Relaxed structures: Ca3Cu4Ga4

In Ca3Cu4Ga4, one Ga atom in 12 was replaced by Al, Cd or In. All runs used one cell of 33 atoms, in which the atoms and the lattice relaxed.

Ca3Cu4Ga4 (I-42m), relaxed in r2SCAN:
{"group": "I-42m", "cell": {"a": 7.491, "c": 7.441}, "sites": [["Ca", "2b", 0, 0, 0.5], ["Ca", "4c", 0, 0.5, 0], ["Cu", "8i", 0.1221, 0.1221, 0.8766], ["Ga", "8i", 0.1978, 0.1978, 0.1972]]}

Ca3Cu4Ga4 (I-42m), relaxed in PBEsol:
{"group": "I-42m", "cell": {"a": 7.447, "c": 7.398}, "sites": [["Ca", "2b", 0, 0, 0.5], ["Ca", "4c", 0, 0.5, 0], ["Cu", "8i", 0.1215, 0.1215, 0.1228], ["Ga", "8i", 0.1982, 0.1982, 0.8023]]}

Ca3Cu4Ga4 (I-42m), relaxed in HSE06:
{"group": "I-42m", "cell": {"a": 7.588, "c": 7.498}, "sites": [["Ca", "2b", 0, 0, 0.5], ["Ca", "4c", 0, 0.5, 0], ["Cu", "8i", 0.1208, 0.1208, 0.8768], ["Ga", "8i", 0.1993, 0.1993, 0.1984]]}

Al substituting for Ga in Ca3Cu4Ga4 (I-42m), 1 in 12, relaxed in r2SCAN:
33
Lattice="-7.495 -0.0091 -0.0102 -0.0091 -7.495 0.0102 3.7583 -3.7583 11.182" pbc="T T T"
Ca -3.766 -7.484 0.01
Ca -0.02 -3.738 0.01
Cu -0.913 -6.592 0.917
Cu -6.573 -0.931 0.908
Ga -6.036 -6.009 1.475
Ga -1.495 -1.468 1.475
Al -2.266 -5.238 2.255
Ga -5.225 -2.279 2.254
Cu -4.649 -4.682 2.798
Cu -2.822 -2.855 2.798
Ca -0.006 -7.498 3.733
Ca -3.776 -7.531 3.758
Ca 0.027 -3.729 3.758
Cu -2.82 -4.684 4.633
Cu -4.649 -2.855 4.641
Ga -5.218 -5.243 5.197
Ga -2.261 -2.287 5.197
Ga 1.482 -8.986 5.992
Ga -1.48 -6.024 5.982
Cu -0.912 -8.427 6.531
Cu 0.923 -6.592 6.531
Ca -3.745 -7.507 7.46
Ca -3.746 -3.758 7.456
Ca 0.003 -3.759 7.46
Cu 0.918 -8.422 8.376
Cu -0.908 -6.596 8.36
Ga -1.483 -8.991 8.92
Ga 1.487 -6.021 8.92
Ga 2.259 -9.763 9.736
Ga -2.256 -5.248 9.704
Cu -2.828 -10.345 10.259
Cu 2.841 -4.676 10.259
Ca -0.028 -7.476 11.157

Al substituting for Ga in Ca3Cu4Ga4 (I-42m), 1 in 12, relaxed in PBEsol:
33
Lattice="-7.4507 -0.008 -0.009 -0.008 -7.4507 0.009 3.7349 -3.7349 11.1184" pbc="T T T"
Ca -3.742 -7.441 0.009
Ca -0.017 -3.717 0.009
Cu -0.9 -6.558 0.905
Cu -6.539 -0.92 0.898
Ga -5.994 -5.97 1.47
Ga -1.488 -1.465 1.47
Al -2.248 -5.211 2.237
Ga -5.198 -2.261 2.238
Cu -4.619 -4.648 2.789
Cu -2.811 -2.84 2.789
Ca -3.752 -7.483 3.735
Ca -0.006 -7.453 3.711
Ca 0.024 -3.707 3.735
Cu -2.81 -4.648 4.604
Cu -4.619 -2.84 4.61
Ga -5.192 -5.214 5.172
Ga -2.245 -2.266 5.172
Ga -1.476 -5.983 5.944
Ga 1.477 -8.936 5.953
Cu -0.902 -8.37 6.499
Cu 0.912 -6.557 6.499
Ca -3.723 -7.461 7.418
Ca -3.725 -3.734 7.414
Ca 0.002 -3.736 7.418
Cu 0.908 -8.367 8.322
Cu -0.899 -6.56 8.309
Ga -1.478 -8.94 8.873
Ga 1.481 -5.981 8.873
Ga -2.24 -5.219 9.645
Ga 2.242 -9.7 9.675
Cu -2.815 -10.287 10.205
Cu 2.829 -4.644 10.205
Ca -0.026 -7.433 11.095

Al substituting for Ga in Ca3Cu4Ga4 (I-42m), 1 in 12, relaxed in HSE06:
33
Lattice="-7.5904 -0.0099 -0.0119 -0.0099 -7.5904 0.0119 3.8083 -3.8083 11.2672" pbc="T T T"
Ca -3.819 -7.576 0.013
Ca -0.025 -3.782 0.013
Cu -0.918 -6.683 0.927
Cu -6.666 -0.934 0.912
Ga -6.107 -6.07 1.496
Ga -1.53 -1.493 1.496
Al -2.282 -5.318 2.264
Ga -5.302 -2.298 2.261
Cu -4.695 -4.736 2.819
Cu -2.864 -2.905 2.819
Ca -3.817 -7.628 3.781
Ca -0.007 -7.594 3.763
Ca 0.028 -3.783 3.781
Cu -2.863 -4.737 4.663
Cu -4.697 -2.904 4.672
Ga -5.293 -5.326 5.244
Ga -2.274 -2.307 5.244
Ga 1.514 -9.114 6.028
Ga -1.512 -6.088 6.021
Cu -0.913 -8.527 6.584
Cu 0.927 -6.687 6.584
Ca -3.792 -7.605 7.517
Ca -3.793 -3.808 7.511
Ca 0.005 -3.808 7.517
Cu 0.923 -8.523 8.439
Cu -0.909 -6.691 8.42
Ga -1.513 -9.119 8.999
Ga 1.518 -6.087 8.999
Ga 2.276 -9.876 9.807
Ga -2.272 -5.329 9.767
Cu -2.872 -10.488 10.34
Cu 2.888 -4.728 10.34
Ca -0.024 -7.577 11.245

Cd substituting for Ga in Ca3Cu4Ga4 (I-42m), 1 in 12, relaxed in r2SCAN:
33
Lattice="-7.5172 0.0385 0.0375 0.0385 -7.5172 -0.0375 3.7213 -3.7213 11.1837" pbc="T T T"
Cu -0.775 -6.703 0.795
Cu -6.564 -0.914 0.914
Ga -5.94 -6.016 1.461
Ga -1.463 -1.539 1.461
Cd -2.228 -5.251 2.208
Ga -5.247 -2.232 2.283
Cu -4.754 -4.59 2.88
Cu -2.888 -2.725 2.88
Ca 0.038 -7.517 3.679
Ca -3.78 -7.459 3.777
Ca -0.02 -3.698 3.777
Cu -2.901 -4.578 4.735
Cu -4.717 -2.761 4.695
Ga -5.267 -5.183 5.243
Ga -2.296 -2.212 5.243
Ga -1.484 -5.995 5.932
Ga 1.486 -8.965 5.979
Cu -0.911 -8.376 6.52
Cu 0.898 -6.568 6.52
Ca -3.756 -7.423 7.471
Ca -3.808 -3.671 7.5
Ca -0.056 -3.723 7.471
Cu 0.919 -8.398 8.363
Cu -0.923 -6.556 8.368
Ga -1.474 -8.951 8.899
Ga 1.472 -6.004 8.899
Ga 2.278 -9.756 9.682
Ga -2.281 -5.198 9.707
Cu -2.797 -10.317 10.231
Cu 2.839 -4.681 10.231
Ca -3.736 -7.472 11.184
Ca -0.05 -7.429 11.175
Ca -0.006 -3.743 11.184

Cd substituting for Ga in Ca3Cu4Ga4 (I-42m), 1 in 12, relaxed in PBEsol:
33
Lattice="-7.4728 0.0397 0.0395 0.0397 -7.4728 -0.0395 3.6967 -3.6967 11.1164" pbc="T T T"
Cu -0.771 -6.662 0.789
Cu -6.53 -0.903 0.905
Ga -5.899 -5.978 1.455
Ga -1.455 -1.534 1.455
Cd -2.212 -5.221 2.191
Ga -5.221 -2.212 2.269
Cu -4.717 -4.558 2.867
Cu -2.875 -2.716 2.867
Ca 0.034 -7.467 3.656
Ca -3.758 -7.41 3.752
Ca -0.023 -3.675 3.752
Cu -2.888 -4.545 4.695
Cu -4.688 -2.745 4.665
Ga -5.242 -5.151 5.216
Ga -2.282 -2.191 5.216
Ga 1.481 -8.914 5.939
Ga -1.481 -5.952 5.895
Cu -0.902 -8.32 6.487
Cu 0.887 -6.531 6.487
Ca -3.735 -7.38 7.426
Ca -0.053 -3.698 7.426
Ca -3.781 -3.652 7.453
Cu 0.907 -8.34 8.309
Cu -0.915 -6.518 8.312
Ga -1.47 -8.901 8.849
Ga 1.468 -5.963 8.849
Ga 2.264 -9.697 9.612
Ga -2.264 -5.169 9.646
Cu -2.787 -10.258 10.174
Cu 2.825 -4.646 10.174
Ca -3.719 -7.427 11.118
Ca -0.052 -7.381 11.111
Ca -0.006 -3.714 11.118

Cd substituting for Ga in Ca3Cu4Ga4 (I-42m), 1 in 12, relaxed in HSE06:
33
Lattice="-7.6108 0.0348 0.0343 0.0348 -7.6108 -0.0343 3.7708 -3.7708 11.2933" pbc="T T T"
Cu -0.787 -6.789 0.799
Cu -6.655 -0.921 0.919
Ga -6.015 -6.082 1.485
Ga -1.494 -1.561 1.485
Cd -2.251 -5.325 2.227
Ga -5.32 -2.256 2.287
Cu -4.808 -4.646 2.909
Cu -2.93 -2.768 2.909
Ca 0.036 -7.612 3.722
Ca -3.831 -7.561 3.814
Ca -0.015 -3.745 3.814
Cu -4.765 -2.811 4.732
Cu -2.943 -4.633 4.78
Ga -5.34 -5.267 5.304
Ga -2.309 -2.236 5.304
Ga 1.515 -9.091 6.031
Ga -1.516 -6.06 5.987
Cu -0.914 -8.477 6.587
Cu 0.901 -6.662 6.587
Ca -3.803 -7.522 7.543
Ca -0.054 -3.773 7.543
Ca -3.855 -3.721 7.574
Cu 0.921 -8.497 8.44
Cu -0.923 -6.653 8.449
Ga -1.506 -9.08 8.994
Ga 1.504 -6.07 8.994
Ga 2.288 -9.864 9.775
Ga -2.295 -5.281 9.79
Cu -2.841 -10.461 10.333
Cu 2.885 -4.735 10.333
Ca -3.782 -7.568 11.291
Ca -0.045 -7.531 11.278
Ca -0.008 -3.794 11.291

In substituting for Ga in Ca3Cu4Ga4 (I-42m), 1 in 12, relaxed in r2SCAN:
33
Lattice="-7.5259 0.0282 0.0274 0.0282 -7.5259 -0.0274 3.7357 -3.7357 11.1856" pbc="T T T"
Cu -0.793 -6.705 0.799
Cu -6.574 -0.924 0.915
Ga -5.968 -6.031 1.458
Ga -1.466 -1.53 1.458
In -2.23 -5.268 2.216
Ga -5.252 -2.246 2.285
Cu -4.75 -4.617 2.861
Cu -2.88 -2.748 2.861
Ca 0.02 -7.518 3.694
Ca -3.816 -7.503 3.795
Ca 0.006 -3.682 3.795
Cu -2.89 -4.608 4.729
Cu -4.711 -2.786 4.697
Ga -5.27 -5.198 5.236
Ga -2.299 -2.227 5.236
Ga 1.488 -8.986 5.983
Ga -1.486 -6.012 5.956
Cu -0.91 -8.402 6.523
Cu 0.904 -6.587 6.523
Ca -3.76 -7.46 7.473
Ca -3.794 -3.704 7.485
Ca -0.038 -3.738 7.473
Cu 0.919 -8.417 8.369
Cu -0.921 -6.577 8.369
Ga -1.476 -8.977 8.901
Ga 1.479 -6.022 8.901
Ga 2.285 -9.783 9.675
Ga -2.281 -5.217 9.707
Cu -2.805 -10.34 10.235
Cu 2.842 -4.693 10.235
Ca -3.749 -7.494 11.181
Ca -0.068 -7.43 11.163
Ca -0.004 -3.748 11.181

In substituting for Ga in Ca3Cu4Ga4 (I-42m), 1 in 12, relaxed in PBEsol:
33
Lattice="-7.4797 0.0297 0.0294 0.0297 -7.4797 -0.0294 3.7104 -3.7104 11.1218" pbc="T T T"
Cu -0.787 -6.663 0.793
Cu -6.538 -0.912 0.904
Ga -5.925 -5.991 1.453
Ga -1.459 -1.525 1.453
In -2.213 -5.237 2.201
Ga -5.225 -2.225 2.27
Cu -4.714 -4.582 2.851
Cu -2.868 -2.736 2.851
Ca 0.021 -7.471 3.672
Ca -3.791 -7.454 3.773
Ca 0.004 -3.659 3.773
Cu -2.878 -4.572 4.694
Cu -4.681 -2.769 4.667
Ga -5.243 -5.167 5.212
Ga -2.283 -2.207 5.212
Ga 1.483 -8.933 5.946
Ga -1.481 -5.969 5.917
Cu -0.901 -8.343 6.49
Cu 0.893 -6.549 6.49
Ca -3.737 -7.412 7.431
Ca -3.77 -3.68 7.442
Ca -0.038 -3.713 7.431
Cu 0.908 -8.358 8.317
Cu -0.912 -6.538 8.315
Ga -1.471 -8.924 8.853
Ga 1.474 -5.979 8.853
Ga 2.27 -9.72 9.612
Ga -2.264 -5.186 9.647
Cu -2.793 -10.279 10.181
Cu 2.829 -4.657 10.181
Ca -3.727 -7.445 11.118
Ca -0.069 -7.381 11.1
Ca -0.005 -3.723 11.118

In substituting for Ga in Ca3Cu4Ga4 (I-42m), 1 in 12, relaxed in HSE06:
33
Lattice="-7.6218 0.0254 0.0257 0.0254 -7.6218 -0.0257 3.7846 -3.7846 11.2751" pbc="T T T"
Cu -0.806 -6.79 0.805
Cu -6.669 -0.927 0.92
Ga -6.041 -6.097 1.48
Ga -1.499 -1.555 1.48
In -2.25 -5.346 2.233
Ga -5.328 -2.269 2.286
Cu -4.798 -4.672 2.881
Cu -2.925 -2.799 2.881
Ca 0.015 -7.612 3.727
Ca -3.867 -7.604 3.823
Ca 0.008 -3.729 3.823
Cu -4.76 -2.836 4.727
Cu -2.934 -4.663 4.761
Ga -5.348 -5.281 5.287
Ga -2.316 -2.248 5.287
Ga 1.519 -9.115 6.022
Ga -1.519 -6.078 5.997
Cu -0.915 -8.503 6.576
Cu 0.906 -6.682 6.576
Ca -3.809 -7.557 7.533
Ca -3.844 -3.752 7.546
Ca -0.039 -3.788 7.533
Cu 0.921 -8.517 8.43
Cu -0.922 -6.674 8.437
Ga -1.51 -9.107 8.981
Ga 1.511 -6.087 8.981
Ga 2.296 -9.892 9.752
Ga -2.298 -5.299 9.775
Cu -2.851 -10.485 10.32
Cu 2.889 -4.745 10.32
Ca -3.794 -7.59 11.274
Ca -0.058 -7.538 11.251
Ca -0.007 -3.803 11.274
